NbMo3O8 (R-3)

NbMo3O8 was modelled from NbRu3O8 (R-3; itself made from RuO2 by substitution) by replacing Ru by Mo.

Method
PBE: plane-wave DFT (Quantum ESPRESSO), gave the structure
MACE-MPA-0: machine-learned potential, relaxed for itself
PBEsol: plane-wave DFT (VASP), at the PBE geometry

Computing times, on virtual CPUs of a shared server
Method | k-points | One run
PBE (Quantum ESPRESSO) | 7×7×7 | 1.7 min on 16 CPUs
PBEsol (VASP) | 7×7×7 | not given
MACE-MPA-0 | n/a | under 1 s on 1 CPU
One run is the wall time to compute the 12-atom cell from scratch, at fixed geometry with those k-points, plus any analysis of its bands, orbitals and charges, which differs between methods.

A machine-learned potential finds that this structure, once disturbed, distorts and gains at least 9 meV per atom. PBE often misses the gap of magnetic compounds like this one. The density of states is a broadened average over interpolated bands, and can be 20% or more from the value at the Fermi level itself. The spins were started parallel, and another order may lie lower.

Structure
The crystal is trigonal (R-3). Its primitive cell in fractional coordinates:
a, b, c = 5.045, 5.045, 5.045 Å; α, β, γ = 89.82°, 89.82°, 89.82°
O 0.1585 0.6541 0.3433
O 0.8422 0.8422 0.8422
O 0.3433 0.1585 0.6541
O 0.6541 0.3433 0.1585
O 0.3459 0.6567 0.8415
O 0.6567 0.8415 0.3459
O 0.1578 0.1578 0.1578
O 0.8415 0.3459 0.6567
Nb 0.5 0.5 0.5
Mo 0.5 0 0
Mo 0 0.5 0
Mo 0 0 0.5

Stability
At 0 K, MACE-MPA-0 finds no imaginary vibration at the zone centre.

Properties
Property | Method and value
Formation energy (eV/atom) | PBE gives −1.829
Spin moment per atom (μB) | PBE gives 0.58, PBEsol gives 0.56
Volume per atom (Å³) | PBE gives 10.70, MACE-MPA-0 gives 11.42
Bulk modulus (GPa) | MACE-MPA-0 gives 231
Density of states within 0.4 eV of E_F (states/eV per atom) | PBE gives 0.39, PBEsol gives 0.46

It has no band gap in PBE, and the states at the Fermi level are mainly Mo d.